Trigonal Nb2Ru5 from first principles

This crystal was modelled from Mo2Ru5 (R-3m; itself made from Ru by substitution) by replacing Mo by Nb.

Our DFT code relaxed the cell in r2SCAN, with our DFT code's soft PAW datasets, plane waves to 500 eV, Gaussian smearing of 0.1 eV. A copy was also relaxed with the hybrid HSE06 (our DFT code), PBEsol (our DFT code) and the machine-learned potential PET-OMAD-S.

Computing times, on virtual CPUs of a shared AMD EPYC server
Method | k-points | One run
r2SCAN (our DFT code) | 15×15×15 | 2.3 min on 2 CPUs
r2SCAN (VASP) | 15×15×15 | not given
PBEsol (our DFT code) | 15×15×15 | 3.1 min on 1 CPU
r2SCAN+SOC (our DFT code) | 15×15×15 | 2 min on 6 CPUs
HSE06 (our DFT code) | 12×12×12 | 72 s on 16 CPUs
PET-OMAD-S | n/a | under 1 s on 1 CPU
One run is the wall time to compute the 7-atom cell from scratch, at fixed geometry with those k-points, plus any analysis of its bands, orbitals and charges, which differs between methods.

HSE06 tends to make a metal's bands too wide and its moments too large, so a GGA is often nearer to measurement. The density of states is a broadened average over interpolated bands, and can be 20% or more from the value at the Fermi level itself.

Trigonal, R-3m (No. 166, hexagonal axes), with a = 2.742 Å, c = 47.717 Å
Nb 6c (0, 0, 0.0722)
Ru 6c (0, 0, 0.2115), 6c (0, 0, 0.3554), 3b (0, 0, 1/2)

At 0 K, PET-OMAD-S finds no imaginary vibration at the zone centre. In r2SCAN it is unstable against its elements.

Property | r2SCAN | HSE06 | PBEsol | PET-OMAD-S
Formation energy (eV/atom) | 0.145 | 0.166 | 0.143 | 0.138
Volume per atom (Å³) | 14.80 | 14.53 | 14.55 | 14.51
Bulk modulus (GPa) | n/a | n/a | 274 | 260
Density of states at E_F (states/eV per atom) | 1.23 | 0.98 | 1.25 | n/a
Shear modulus (GPa) | n/a | n/a | 64 | 73
Debye temperature from elasticity (K) | n/a | n/a | 328 | 349

It has no band gap in r2SCAN, and the states at the Fermi level are mainly Ru d. It has none in HSE06 either.